BaCo2Sb2 (P4/nmm)

The starting structure is that of BaPd2Bi2 (P21/m), with Pd replaced by Co, and Bi replaced by Sb.

Method
VASP relaxed the atoms and the lattice in PBE, with PBE PAW potentials (Co, Sb, Ba_sv_GW), a 520 eV cutoff, Gaussian smearing of 0.1 eV and 6×6×3 k-points along the computed cell's own vectors. The spins are collinear and spin–orbit coupling is left out, so no moment has an orbital part. An atom's moment is the part within a sphere round it, so the atoms' moments needn't add up to the cell's. In a test, such moments on V to Ni lay typically 0.2 to 0.4 μB from measured ordered moments. In a test, a search of spin orders like the one below ended with antiparallel spins for three in four known antiferromagnets, and with parallel ones for seven in eight ferromagnets.

Computing times, on virtual CPUs of a shared server
Method | k-points | Work | Runs | Total CPU time
PBE (VASP) | 6×6×3 | 1 cell of 10 atoms, relaxed | 6 | 2 h
A total includes any relaxation, mostly from another method's geometry, and further runs for band edges, spin states, other properties or references, whose cells and meshes can differ.

The PBE formation energy is against the pure elements, each relaxed by the same method, and has no fitted corrections. In a test on known compounds, such values lay typically 0.05 eV per atom from measured enthalpies, and over 0.18 in one case of ten. It doesn't show whether the crystal is stable against other compounds.

Results
Property | Method and value
Net spin moment of the 10-atom cell | PBE gives 1.24 μB
Formation energy | PBE gives −0.320 eV/atom
Volume | PBE gives 21.81 Å³ per atom

In PBE the state given has antiparallel spins that don't cancel, and no gap or one of under 0.1 eV. Its spins started with sizes of 2.5 μB on Co. The crystal was first relaxed from a start with parallel spins, and two other patterns of signs were then tried at that geometry. The first state is the one given. The nearest other had antiparallel spins that cancel, and lay within 1 meV per atom of Co of it, above or below. So small a difference leaves the true order open. The relaxation kept the symmetry of the atoms and their starting spins. Any distortions of under 0.02 Å were then averaged out. The crystal started in the space group P21/m and ended in P4/nmm.

Structure
The crystal is tetragonal, P4/nmm (No. 129, origin choice 1), with a = 4.576 Å, c = 10.414 Å. These and the sites are of the conventional cell, and the computed one has 10 atoms.

Element | Site | Position | Spin moment in PBE (μB)
Co | 2c | 0, 1/2, 0.3808 | −0.24
Co | 2a | 0, 0, 0 | 0.88
Sb | 2c | 0, 1/2, 0.1224 | −0.01
Sb | 2b | 0, 0, 1/2 | 0.01
Ba | 2c | 1/2, 0, 0.2453 | 0.00